Fe2Co6NiSi3 (P-3m1)

The starting structure is that of Co2FeSi (Fm-3m), with 1/3 of the Fe replaced by Ni in one ordered arrangement.

Method
Structure relaxed by PBEsol in the program VASP. Relaxed separately: the machine-learned potential PET-OMat-S.

Computing times, on virtual CPUs of a shared server
Method | k-points | One run
PBEsol (VASP) | 9×9×3 | 3.2 min on 6 CPUs
PET-OMat-S | n/a | under 1 s on 1 CPU
One run is the wall time to compute the 12-atom cell from scratch, at fixed geometry with those k-points, plus any analysis of its bands, orbitals and charges, which differs between methods.

The density of states is a broadened average over interpolated bands, and can be 20% or more from the value at the Fermi level itself. Bulk Fe2Co6NiSi3 was computed with parallel spins. At its relaxed geometry under PBEsol, one antiparallel start ends within 15 meV per magnetic atom, so the true order is left open.

Structure
data_Fe2Co6NiSi3
_symmetry_space_group_name_H-M 'P-3m1'
_symmetry_Int_Tables_number 164
_cell_length_a 3.905
_cell_length_b 3.905
_cell_length_c 9.601
_cell_angle_alpha 90
_cell_angle_beta 90
_cell_angle_gamma 120
loop_
_atom_site_label
_atom_site_fract_x
_atom_site_fract_y
_atom_site_fract_z
Si1 0.3333 0.6667 0.1589
Si2 0 0 0.5
Fe1 0.6667 0.3333 0.3332
Co1 0 0 0.2523
Co2 0.6667 0.3333 0.09
Co3 0.3333 0.6667 0.4157
Ni1 0 0 0

Stability
At 0 K, PET-OMat-S finds no imaginary vibration in a supercell of 48 atoms.

Properties
Property | Method and value
Formation energy (eV/atom) | PBEsol gives −0.400, PET-OMat-S gives −0.352
Bulk modulus (GPa) | PET-OMat-S gives 203
Density of states within 0.4 eV of E_F (states/eV per atom) | PBEsol gives 0.86